Relaxed structures: Pb4Se3Te

One point defect at a time was put into Pb4Se3Te: Pb-on-Se antisite (site 2 of 2); H interstitial. The perfect cell has 40 atoms. Its lattice was held, and the atoms relaxed.

Pb4Se3Te (I4/mmm), relaxed in r2SCAN:
{"group": "I4/mmm", "cell": {"a": 6.281, "c": 12.536}, "sites": [["Pb", "4c", 0, 0.5, 0], ["Pb", "4e", 0, 0, 0.2416], ["Se", "2a", 0, 0, 0], ["Se", "4d", 0, 0.5, 0.25], ["Te", "2b", 0, 0, 0.5]]}

Pb4Se3Te (I4/mmm), relaxed in PBEsol:
{"group": "I4/mmm", "cell": {"a": 6.202, "c": 12.378}, "sites": [["Pb", "4c", 0, 0.5, 0], ["Pb", "4e", 0, 0, 0.2418], ["Se", "2a", 0, 0, 0], ["Se", "4d", 0, 0.5, 0.25], ["Te", "2b", 0, 0, 0.5]]}

A neutral Pb-on-Se antisite (site 2 of 2) in Pb4Se3Te (I4/mmm), 40-atom cell, relaxed in r2SCAN:
{"group": "I-4", "cell": {"a": 14.045, "c": 12.536}, "sites": [["Pb", "2d", 0, 0.5, 0.75], ["Pb", "4e", 0, 0, 0.2587], ["Pb", "4f", 0, 0.5, 0.0089], ["Pb", "8g", 0.099, 0.7049, 0.2421], ["Pb", "8g", 0.0997, 0.2, 0.9997], ["Pb", "8g", 0.0998, 0.1999, 0.4995], ["Pb", "8g", 0.1039, 0.7022, 0.7599], ["Se", "2b", 0, 0, 0.5], ["Se", "2c", 0, 0.5, 0.25], ["Se", "8g", 0.096, 0.2012, 0.2491], ["Se", "8g", 0.1011, 0.1986, 0.7493], ["Se", "8g", 0.1024, 0.7017, 0.0014], ["Te", "2a", 0, 0, 0], ["Te", "8g", 0.1006, 0.7002, 0.502]]}

A neutral Pb-on-Se antisite (site 2 of 2) in Pb4Se3Te (I4/mmm), 40-atom cell, relaxed in PBEsol:
{"group": "I-4", "cell": {"a": 13.868, "c": 12.378}, "sites": [["Pb", "2d", 0, 0.5, 0.75], ["Pb", "4e", 0, 0, 0.2583], ["Pb", "4f", 0, 0.5, 0.0076], ["Pb", "8g", 0.0994, 0.2002, 0.9991], ["Pb", "8g", 0.0995, 0.7036, 0.2425], ["Pb", "8g", 0.0998, 0.1999, 0.4996], ["Pb", "8g", 0.1035, 0.7036, 0.7593], ["Se", "2b", 0, 0, 0.5], ["Se", "2c", 0, 0.5, 0.25], ["Se", "8g", 0.0969, 0.2015, 0.2489], ["Se", "8g", 0.1007, 0.1987, 0.7493], ["Se", "8g", 0.1024, 0.7017, 0.0012], ["Te", "2a", 0, 0, 0], ["Te", "8g", 0.1006, 0.7002, 0.5017]]}

A neutral H interstitial in Pb4Se3Te (I4/mmm), 40-atom cell, relaxed in r2SCAN:
41
Lattice="9.4219 -3.1406 -6.2679 -3.1406 -9.4219 -6.2679 -9.4219 3.1406 -6.2679" pbc="T T T"
Se -0.125 -9.442 -15.676
Se -3.138 -6.3 -15.668
H 1.155 -9.433 -14.926
Te 3.109 -9.443 -12.59
Pb -9.322 -6.303 -12.608
Se -6.272 -6.302 -12.565
Pb -3.043 -6.299 -12.592
Se 0.005 -6.305 -12.517
Pb -6.276 -3.162 -12.507
Te -3.143 -3.162 -12.524
Pb -0.003 -3.138 -12.479
Se -0.011 -0.018 -12.497
Pb -0.052 -9.451 -12.297
Pb -5.887 -6.317 -9.598
Pb 0.103 -6.262 -9.498
Pb 6.291 -6.293 -9.504
Pb -6.345 -0.083 -9.492
Se 0.013 -9.445 -9.365
Se -3.04 -6.306 -9.394
Se 3.162 -6.302 -9.397
Se -6.269 -3.172 -9.399
Se 0.01 -3.158 -9.383
Se -3.171 -0.019 -9.398
Pb -0.282 -0.021 -9.446
Pb 3.181 -9.426 -9.32
Pb -3.131 -3.157 -9.277
Pb 3.119 -3.244 -9.27
Pb -9.417 -3.076 -9.281
Pb -6.243 -3.169 -6.293
Se -3.151 -3.161 -6.257
Pb 0.012 -3.161 -6.264
Pb 6.283 -3.158 -6.287
Pb -3.141 -6.326 -6.226
Te -0.005 -6.304 -6.248
Se 3.12 -3.16 -6.241
Te -6.293 -0.019 -6.243
Pb -3.161 -0.038 -6.205
Te -0.025 -0.017 -6.237
Se 0.006 -3.162 -3.117
Se -3.119 -0.008 -3.129
Pb -0.019 -0.054 -2.962

A neutral H interstitial in Pb4Se3Te (I4/mmm), 40-atom cell, relaxed in PBEsol:
41
Lattice="9.3028 -3.1009 -6.1888 -3.1009 -9.3028 -6.1888 -9.3028 3.1009 -6.1888" pbc="T T T"
Se -3.093 -6.226 -15.48
Se -0.094 -9.324 -15.445
H 1.177 -9.317 -14.618
Te 3.047 -9.325 -12.463
Pb -9.224 -6.223 -12.425
Se -6.184 -6.225 -12.428
Pb -3.028 -6.219 -12.434
Se 0.013 -6.228 -12.358
Pb -6.208 -3.117 -12.364
Te -3.111 -3.123 -12.369
Pb -0.012 -3.106 -12.334
Se 0.006 -0.018 -12.332
Pb -0.071 -9.327 -12.143
Pb -5.834 -6.228 -9.496
Pb 0.101 -6.184 -9.372
Pb 6.219 -6.213 -9.385
Pb -6.253 -0.072 -9.367
Se -2.983 -6.227 -9.285
Se 3.132 -6.232 -9.285
Se -6.191 -3.141 -9.287
Se 0.011 -3.113 -9.264
Se -3.14 -0.019 -9.283
Pb -0.243 -0.02 -9.325
Se 0.012 -9.329 -9.223
Pb 3.139 -9.31 -9.227
Pb 3.097 -3.192 -9.155
Pb -3.085 -3.119 -9.17
Pb -9.293 -3.049 -9.165
Pb -3.118 -6.237 -6.168
Te -0.016 -6.225 -6.167
Pb -6.176 -3.126 -6.211
Se -3.104 -3.125 -6.183
Pb 0.003 -3.122 -6.184
Se 3.09 -3.119 -6.162
Pb 6.2 -3.121 -6.208
Te -6.221 -0.019 -6.162
Pb -3.132 -0.036 -6.15
Te -0.036 -0.017 -6.152
Se 0.004 -3.115 -3.076
Se -3.088 -0.007 -3.093
Pb -0.016 -0.045 -2.93
